Computed properties of ScFeCo (Imma)

The starting structure is a calculated one from the Open Quantum Materials Database.

How was it computed?
VASP relaxed the cell in r2SCAN, with PBE PAW potentials (Sc_sv, Fe, Co), a 450 eV cutoff, Gaussian smearing of 0.1 eV. That geometry also served for GAM (VASP). A copy was also relaxed with PBEsol (VASP) and the machine-learned potential SevenNet-l3i5.

Computing times, on virtual CPUs of a shared Intel Xeon server
Method | k-points | One run
r2SCAN (VASP) | 11×11×11 | not given
r2SCAN (GPAW) | 11×11×11 | 17 min on 8 CPUs
PBEsol (VASP) | 11×11×11 | not given
GAM (VASP) | 11×11×11 | not given
mBEEF (VASP) | 11×11×11 | not given
SevenNet-l3i5 | n/a | under 1 s on 1 CPU
PBEsol+DMFT (w2dynamics) | 8×8×8 | not given
One run is the wall time to compute the 6-atom cell from scratch, at fixed geometry with those k-points, plus any analysis of its bands, orbitals and charges, which differs between methods. DMFT's k-points and times are for primitive cells, which can have fewer atoms, and one run covers its bands and all the iterations of its loop.

r2SCAN tends to overstate a metal's moments. GAM is a nonseparable gradient functional of the Minnesota family, made for molecules, including those with transition metals. The density of states is a broadened average over interpolated bands, and can be 20% or more from the value at the Fermi level itself. Bulk ScFeCo was computed with parallel spins. At its relaxed geometry under PBEsol, one antiparallel start ends about 30 meV per magnetic atom higher, and no other order was tried. That test may not hold for r2SCAN, which finds much larger moments.

Where are the atoms?
data_ScFeCo
_symmetry_space_group_name_H-M 'Imma'
_symmetry_Int_Tables_number 74
_cell_length_a 5.006
_cell_length_b 5.022
_cell_length_c 6.794
_cell_angle_alpha 90
_cell_angle_beta 90
_cell_angle_gamma 90
loop_
_atom_site_label
_atom_site_fract_x
_atom_site_fract_y
_atom_site_fract_z
Sc1 0 0.25 0.3786
Fe1 0 0 0
Co1 0.25 0.25 0.75

What is known of its stability?
At 0 K, SevenNet-l3i5 finds no imaginary vibration in a supercell of 48 atoms.

What does the calculation predict?
Property | r2SCAN | PBEsol | SevenNet-l3i5 | GAM
Formation energy (eV/atom) | −0.291 | −0.333 | −0.369 | n/a
Spin moment per atom (μB) | 1.02 | 0.72 | n/a | 1.06
Volume per atom (Å³) | 14.23 | 13.23 | 13.68 | n/a
Bulk modulus (GPa) | n/a | n/a | 103 | n/a
Density of states at E_F (states/eV per atom) | 0.52 | 1.06 | n/a | 0.75

It has no band gap in r2SCAN, and the states at the Fermi level are mainly Co d and Fe d. Dynamical mean-field theory (PBEsol+DMFT in w2dynamics; U = 7.3 eV and J = 0.88 eV on Co d; U = 6.6 eV and J = 0.82 eV on Fe d) describes the paramagnet at 600 K. Such results depend on U and J. The paramagnet is a metal whose quasiparticles are damped, so its mass enhancement is rough. It has a mass enhancement of 2.4 and unscreened d moments of up to 1.3 μB.